Relaxed structures: Ga2SeS

In Ga2SeS, one Ga atom in 16 (site 4 of 4) was replaced by Si, Ge or Cd. All runs used one cell of 32 atoms, in which the atoms and the lattice relaxed.

Ga2SeS (P3m1), relaxed in PBE+D3(BJ) (GPAW):
{"group": "P3m1", "cell": {"a": 3.698, "c": 15.627}, "sites": [["Ga", "1a", 0, 0, 0.429], ["Ga", "1a", 0, 0, 0.586], ["Ga", "1b", "1/3", "2/3", 0.071], ["Ga", "1b", "1/3", "2/3", 0.914], ["S", "1a", 0, 0, 0.8466], ["S", "1c", "2/3", "1/3", 0.6534], ["Se", "1a", 0, 0, 0.1492], ["Se", "1c", "2/3", "1/3", 0.3507]]}

Si substituting for Ga (site 4 of 4) in Ga2SeS (P3m1), 1 in 16, spin-polarized, relaxed in PBE+D3(BJ) (GPAW):
{"group": "P3m1", "cell": {"a": 7.409, "c": 15.538}, "sites": [["Ga", "1a", 0, 0, 0.4338], ["Ga", "1c", "2/3", "1/3", 0.0709], ["Ga", "1c", "2/3", "1/3", 0.9132], ["Ga", "3d", 0.0087, 0.5043, 0.4289], ["Ga", "3d", 0.0117, 0.5058, 0.5862], ["Ga", "3d", 0.1668, 0.3337, 0.913], ["Ga", "3d", 0.1669, 0.3337, 0.0711], ["S", "1a", 0, 0, 0.8458], ["S", "1b", "1/3", "2/3", 0.6602], ["S", "3d", 0.315, 0.1575, 0.649], ["S", "3d", 0.5003, 0.0006, 0.845], ["Se", "1a", 0, 0, 0.1493], ["Se", "1b", "1/3", "2/3", 0.3443], ["Se", "3d", 0.3312, 0.1656, 0.3544], ["Se", "3d", 0.5003, 0.0006, 0.1497], ["Si", "1a", 0, 0, 0.5909]]}

Ge substituting for Ga (site 4 of 4) in Ga2SeS (P3m1), 1 in 16, spin-polarized, relaxed in PBE+D3(BJ) (GPAW):
{"group": "P3m1", "cell": {"a": 7.427, "c": 15.594}, "sites": [["Ga", "1a", 0, 0, 0.4283], ["Ga", "1c", "2/3", "1/3", 0.071], ["Ga", "1c", "2/3", "1/3", 0.9135], ["Ga", "3d", 0.1666, 0.3331, 0.0712], ["Ga", "3d", 0.1666, 0.3332, 0.9138], ["Ga", "3d", 0.5002, 0.0004, 0.5848], ["Ga", "3d", 0.5004, 0.0008, 0.4277], ["Ge", "1a", 0, 0, 0.5949], ["S", "1a", 0, 0, 0.8463], ["S", "1b", "1/3", "2/3", 0.6522], ["S", "3d", 0.0003, 0.5002, 0.8467], ["S", "3d", 0.3475, 0.1738, 0.6555], ["Se", "1a", 0, 0, 0.1492], ["Se", "1b", "1/3", "2/3", 0.3504], ["Se", "3d", 0.3344, 0.1672, 0.3494], ["Se", "3d", 0.5001, 0.0001, 0.149]]}

Cd substituting for Ga (site 4 of 4) in Ga2SeS (P3m1), 1 in 16, spin-polarized, relaxed in PBE+D3(BJ) (GPAW):
{"group": "P3m1", "cell": {"a": 7.463, "c": 15.357}, "sites": [["Cd", "1a", 0, 0, 0.5869], ["Ga", "1a", 0, 0, 0.4208], ["Ga", "1c", "2/3", "1/3", 0.0721], ["Ga", "1c", "2/3", "1/3", 0.9118], ["Ga", "3d", 0.1669, 0.3337, 0.9125], ["Ga", "3d", 0.167, 0.3339, 0.0725], ["Ga", "3d", 0.5022, 0.0044, 0.4285], ["Ga", "3d", 0.5048, 0.0096, 0.5895], ["S", "1a", 0, 0, 0.8459], ["S", "1b", "1/3", "2/3", 0.6489], ["S", "3d", 0.0005, 0.5003, 0.8454], ["S", "3d", 0.3483, 0.1742, 0.6588], ["Se", "1a", 0, 0, 0.1502], ["Se", "1b", "1/3", "2/3", 0.3529], ["Se", "3d", 0.338, 0.169, 0.3457], ["Se", "3d", 0.5001, 0.0003, 0.1508]]}
